La2Ni12As7 (P-6)

The starting structure is that of Pr2Co12P7 (P-6), with Co replaced by Ni, P replaced by As, and Pr replaced by La.

VASP relaxed the atoms and the lattice in PBE, with PBE PAW potentials (Ni_pv, As, La), a 520 eV cutoff, Gaussian smearing of 0.1 eV and 3×3×7 k-points along the computed cell's own vectors. The spins are collinear and spin–orbit coupling is left out, so no moment has an orbital part. An atom's moment is the part within a sphere round it, so the atoms' moments needn't add up to the cell's.

Computing times, on virtual CPUs of a shared server
Method | k-points | Work | Runs | Total CPU time
PBE (VASP) | 3×3×7 | 1 cell of 21 atoms, relaxed | 4 | 13 h
A total includes any relaxation, mostly from another method's geometry, and further runs for band edges, spin states, other properties or references, whose cells and meshes can differ.

The PBE formation energy is against the pure elements, each relaxed by the same method, and has no fitted corrections. In a test on known compounds, such values lay typically 0.05 eV per atom from measured enthalpies, and over 0.18 in one case of ten. It doesn't show whether the crystal is stable against other compounds.

The crystal is hexagonal (P-6). Its 21-atom cell in POSCAR format:
La2Ni12As7
1.0
9.418 0 0
-4.709 8.1562 0
0 0 3.9342
Ni As La
12 7 2
Direct
0.7698 0.7239 0.5
0.2761 0.0459 0.5
0.9541 0.2302 0.5
0.706 0.0884 0
0.9116 0.6176 0
0.3824 0.294 0
0.4793 0.9439 0.5
0.0561 0.5353 0.5
0.4647 0.5207 0.5
0.5374 0.7632 0
0.2368 0.7743 0
0.2257 0.4626 0
0.4318 0.0649 0
0.9351 0.3669 0
0.6331 0.5682 0
0.3333 0.6667 0.5
0.7313 0.9564 0.5
0.0436 0.7749 0.5
0.2251 0.2687 0.5
0.6667 0.3333 0.5
0 0 0

Spin moments in μB, in the same order of atoms:
PBE: 0.00 0.00 0.00 0.00 0.00 0.00 0.00 0.00 0.00 0.00 0.00 0.00 0.00 0.00 0.00 0.00 0.00 0.00 0.00 0.00 0.00

Property | Method and value
Net spin moment of the 21-atom cell | PBE gives 0.00 μB
Formation energy | PBE gives −0.532 eV/atom
Volume | PBE gives 14.39 Å³ per atom

In PBE the state given has no atom with a moment of 0.1 μB or more, and no gap or one of under 0.1 eV. Its spins started with sizes of 1.5 μB on Ni. The crystal was first relaxed from a start with parallel spins, and two other patterns of signs were then tried at that geometry. Both ended with much the same moments as the first. An order that wasn't tried may lie lower. The relaxation kept the symmetry of the atoms and their starting spins. Any distortions of under 0.02 Å were then averaged out.